Relaxed structures: BiNb2SbS4

In BiNb2SbS4, one S atom in 16 (site 2 of 2) was replaced by P, Cl or Br. All runs used one cell of 32 atoms, in which the atoms and the lattice relaxed.

P substituting for S (site 2 of 2) in BiNb2SbS4 (P-3m1), 1 in 16, relaxed in PBE (VASP):
{"group": "P3m1", "cell": {"a": 6.774, "c": 17.451}, "sites": [["Bi", "1a", 0, 0, 0.9848], ["Bi", "3d", 0.0001, 0.5, 0.0002], ["Nb", "1b", "1/3", "2/3", 0.7474], ["Nb", "1c", "2/3", "1/3", 0.2542], ["Nb", "3d", 0.1659, 0.3317, 0.2543], ["Nb", "3d", 0.3373, 0.1686, 0.7465], ["P", "1a", 0, 0, 0.833], ["S", "1a", 0, 0, 0.1665], ["S", "1a", 0, 0, 0.343], ["S", "1a", 0, 0, 0.66], ["S", "3d", 0.0003, 0.5002, 0.1661], ["S", "3d", 0.0011, 0.5005, 0.3419], ["S", "3d", 0.004, 0.502, 0.6584], ["S", "3d", 0.5002, 0.0004, 0.8353], ["Sb", "1a", 0, 0, 0.5022], ["Sb", "3d", 0.009, 0.5045, 0.5003]]}

Cl substituting for S (site 2 of 2) in BiNb2SbS4 (P-3m1), 1 in 16, relaxed in PBE (VASP):
{"group": "P3m1", "cell": {"a": 6.757, "c": 17.619}, "sites": [["Bi", "1a", 0, 0, 0.0185], ["Bi", "3d", 0.0008, 0.5004, 0.0005], ["Cl", "1a", 0, 0, 0.8363], ["Nb", "1b", "1/3", "2/3", 0.7448], ["Nb", "1c", "2/3", "1/3", 0.2527], ["Nb", "3d", 0.1679, 0.3359, 0.254], ["Nb", "3d", 0.3371, 0.1685, 0.7447], ["S", "1a", 0, 0, 0.1694], ["S", "1a", 0, 0, 0.3411], ["S", "1a", 0, 0, 0.659], ["S", "3d", 0.0008, 0.5004, 0.833], ["S", "3d", 0.0012, 0.5006, 0.1657], ["S", "3d", 0.5012, 0.0024, 0.341], ["S", "3d", 0.5015, 0.0031, 0.6573], ["Sb", "1a", 0, 0, 0.4972], ["Sb", "3d", 0.505, 0.01, 0.4975]]}

Br substituting for S (site 2 of 2) in BiNb2SbS4 (P-3m1), 1 in 16, relaxed in PBE (VASP):
{"group": "P3m1", "cell": {"a": 6.768, "c": 17.683}, "sites": [["Bi", "1a", 0, 0, 0.0228], ["Bi", "3d", 0.0008, 0.5004, 0.0003], ["Br", "1a", 0, 0, 0.8425], ["Nb", "1b", "1/3", "2/3", 0.7434], ["Nb", "1c", "2/3", "1/3", 0.253], ["Nb", "3d", 0.1684, 0.3368, 0.2547], ["Nb", "3d", 0.3401, 0.17, 0.743], ["S", "1a", 0, 0, 0.1716], ["S", "1a", 0, 0, 0.3415], ["S", "1a", 0, 0, 0.6588], ["S", "3d", 0.0007, 0.5003, 0.8312], ["S", "3d", 0.0014, 0.5007, 0.1664], ["S", "3d", 0.5011, 0.0022, 0.6557], ["S", "3d", 0.5015, 0.0029, 0.3412], ["Sb", "1a", 0, 0, 0.4978], ["Sb", "3d", 0.505, 0.01, 0.4971]]}
